CrNiTe2 (R3m)

This crystal was derived from CrMnTe2 (R3m; itself made from MnTe by substitution) by replacing Mn by Ni.

VASP relaxed the cell in PBE, with PBE PAW potentials (Cr_pv, Ni, Te), a 500 eV cutoff, Gaussian smearing of 0.1 eV. A copy was also relaxed with the machine-learned potential PET-OMat-S.

Computing times, on virtual CPUs of a shared server
Method | k-points | One run
PBE (VASP) | 11×11×11 | 3 min on 4 CPUs
PET-OMat-S | n/a | under 1 s on 1 CPU
One run is the wall time to compute the 4-atom cell from scratch, at fixed geometry with those k-points, plus any analysis of its bands, orbitals and charges, which differs between methods.

A machine-learned potential finds that this structure, once disturbed, distorts and gains at least 238 meV per atom. The density of states is a broadened average over interpolated bands, and can be 20% or more from the value at the Fermi level itself. The Fermi velocity is from interpolated bands, which at times puts it 10 to 20% too low. Bulk CrNiTe2 was computed with parallel spins. At its relaxed geometry under PBE, the lower of two antiparallel starts ends about 25 meV per magnetic atom higher, and no other order was tried.

The crystal is trigonal (R3m). Its primitive cell in POSCAR format:
CrNiTe2
1.0
-4.1467 0 0
2.0734 -3.5912 0
2.0734 1.1971 7.0228
Cr Ni Te
1 1 2
Direct
0.0113 0.5057 0.517
0.9924 0.9962 0.9886
0.2341 0.1171 0.3512
0.2622 0.6311 0.8932

Property | Method and value
Formation energy (eV/atom) | PBE gives 0.054, PET-OMat-S gives 0.060
Spin moment per atom (μB) | PBE gives 0.71
Volume per atom (Å³) | PBE gives 26.15, PET-OMat-S gives 25.98
Density of states at E_F (states/eV per atom) | PBE gives 0.79
Mean Fermi velocity (10⁵ m/s) | PBE gives 3.6

It has no band gap in PBE, and the states at the Fermi level are mainly Ni d and Cr d. Local-orbital LDA in the program CP2K has no result, as it failed a test of convergence.

At 0 K, PET-OMat-S finds it unstable against strain. In PBE it is unstable against its elements.